CsLaTiNbO6 (F-43m)

CsLaTiNbO6 was derived from KLaZrNbO6 (F-43m) by replacing Zr by Ti, then replacing K by Cs.

Quantum ESPRESSO relaxed the cell in PBEsol, with PseudoDojo 0.4.1 norm-conserving PBEsol pseudopotentials, cutoffs of 90 Ry for the orbitals and 360 Ry for the density, and Gaussian smearing of 0.1 eV. A copy was also relaxed with the machine-learned potential SevenNet-0.

Computing times, on virtual CPUs of a shared server
Method | k-points | One run
PBEsol (Quantum ESPRESSO) | 7×7×7 | 7.2 min on 8 CPUs
r2SCAN (VASP) | 7×7×7 | not given
SevenNet-0 | n/a | under 1 s on 1 CPU
One run is the wall time to compute the 10-atom cell from scratch, at fixed geometry with those k-points, plus any analysis of its bands, orbitals and charges, which differs between methods.

A machine-learned potential finds that this structure, once disturbed, distorts and gains at least 9 meV per atom. The density of states is a broadened average over interpolated bands, and can be 20% or more from the value at the Fermi level itself.

The crystal is cubic (F-43m). Its primitive cell in POSCAR format:
CsLaTiNbO6
1.0
0 4.9068 -2.8329
0 4.9068 2.8329
4.6262 3.2712 0
O Cs Ti Nb La
6 1 1 1 1
Direct
0.7487 0.2513 0.2513
0.2513 0.7487 0.7487
0.2513 0.7487 0.2513
0.7487 0.2513 0.7487
0.2513 0.2513 0.7487
0.7487 0.7487 0.2513
0.75 0.75 0.75
0.5 0.5 0.5
0 0 0
0.25 0.25 0.25

Formation energy (eV/atom): PBEsol gives −2.831, SevenNet-0 gives −2.705
Volume per atom (Å³): PBEsol gives 12.86, SevenNet-0 gives 13.45
Density of states at E_F (states/eV per atom): PBEsol gives 0.22

It has no band gap in PBEsol, and the states at the Fermi level are mainly Ti d and Nb d.

At 0 K, SevenNet-0 finds it unstable, with imaginary vibration at the zone centre (down to 172i cm⁻¹).